Relaxed structures: HfTi3O8

In HfTi3O8, a fraction x of the Ti atoms was replaced by Sn. Every composition used one cell of 12 atoms with 3 of these sites, and the atoms and the lattice relaxed.

HfTi3O8 (Immm), relaxed in RPBE (SIESTA):
{"group": "Immm", "cell": {"a": 6.115, "b": 6.666, "c": 6.719}, "sites": [["Hf", "2b", 0, 0.5, 0.5], ["O", "4i", 0, 0, 0.3095], ["O", "4j", 0, 0.5, 0.1886], ["O", "8n", 0.2362, 0.1983, 0], ["Ti", "2a", 0, 0, 0], ["Ti", "4f", 0.2496, 0.5, 0]]}

HfTi2SnO8 (Imm2), relaxed in PBEsol (GPAW):
{"group": "Imm2", "cell": {"a": 6.635, "b": 6.685, "c": 6.164}, "sites": [["Hf", "2a", 0, 0, 0.4981], ["O", "4c", 0.1933, 0, 0.7625], ["O", "4c", 0.1968, 0, 0.2352], ["O", "4d", 0, 0.3038, 0.989], ["O", "4d", 0, 0.3077, 0.5127], ["Sn", "2b", 0, 0.5, 0.2512], ["Ti", "2a", 0, 0, 0.0016], ["Ti", "2b", 0, 0.5, 0.7505]]}

HfTi2SnO8 (Imm2), relaxed in RPBE (SIESTA):
{"group": "Imm2", "cell": {"a": 6.763, "b": 6.81, "c": 6.27}, "sites": [["Hf", "2a", 0, 0, 0.4982], ["O", "4c", 0.19, 0, 0.7618], ["O", "4c", 0.1938, 0, 0.2355], ["O", "4d", 0, 0.3046, 0.9852], ["O", "4d", 0, 0.3065, 0.516], ["Sn", "2b", 0, 0.5, 0.2515], ["Ti", "2a", 0, 0, 0.0029], ["Ti", "2b", 0, 0.5, 0.7503]]}

HfTiSn2O8 (Imm2), relaxed in PBE (Quantum ESPRESSO):
{"group": "Imm2", "cell": {"a": 6.76, "b": 6.782, "c": 6.375}, "sites": [["Hf", "2a", 0, 0, 0.4976], ["O", "4c", 0.1967, 0, 0.7493], ["O", "4c", 0.2016, 0, 0.2505], ["O", "4d", 0, 0.3093, 0.514], ["O", "4d", 0, 0.3101, 0.9885], ["Sn", "2a", 0, 0, 0.001], ["Sn", "2b", 0, 0.5, 0.2511], ["Ti", "2b", 0, 0.5, 0.7458]]}

HfTiSn2O8 (Imm2), relaxed in PBEsol (GPAW):
{"group": "Imm2", "cell": {"a": 6.689, "b": 6.713, "c": 6.322}, "sites": [["Hf", "2a", 0, 0, 0.4975], ["O", "4c", 0.1975, 0, 0.7513], ["O", "4c", 0.2022, 0, 0.2483], ["O", "4d", 0, 0.3094, 0.9902], ["O", "4d", 0, 0.3098, 0.5124], ["Sn", "2a", 0, 0, 0.0007], ["Sn", "2b", 0, 0.5, 0.2511], ["Ti", "2b", 0, 0.5, 0.7464]]}

HfTiSn2O8 (Imm2), relaxed in RPBE (SIESTA):
{"group": "Imm2", "cell": {"a": 6.831, "b": 6.854, "c": 6.469}, "sites": [["Hf", "2a", 0, 0, 0.4971], ["O", "4c", 0.1952, 0, 0.7475], ["O", "4c", 0.2009, 0, 0.2525], ["O", "4d", 0, 0.3093, 0.5159], ["O", "4d", 0, 0.3116, 0.9866], ["Sn", "2a", 0, 0, 0.0015], ["Sn", "2b", 0, 0.5, 0.2514], ["Ti", "2b", 0, 0.5, 0.745]]}

HfSn3O8 (Immm), relaxed in RPBE (SIESTA):
{"group": "Immm", "cell": {"a": 6.6, "b": 6.922, "c": 6.95}, "sites": [["Hf", "2b", 0, 0.5, 0.5], ["O", "4i", 0, 0, 0.3075], ["O", "4j", 0, 0.5, 0.1957], ["O", "8n", 0.2476, 0.3079, 0.5], ["Sn", "2a", 0, 0, 0], ["Sn", "4f", 0.2474, 0.5, 0]]}
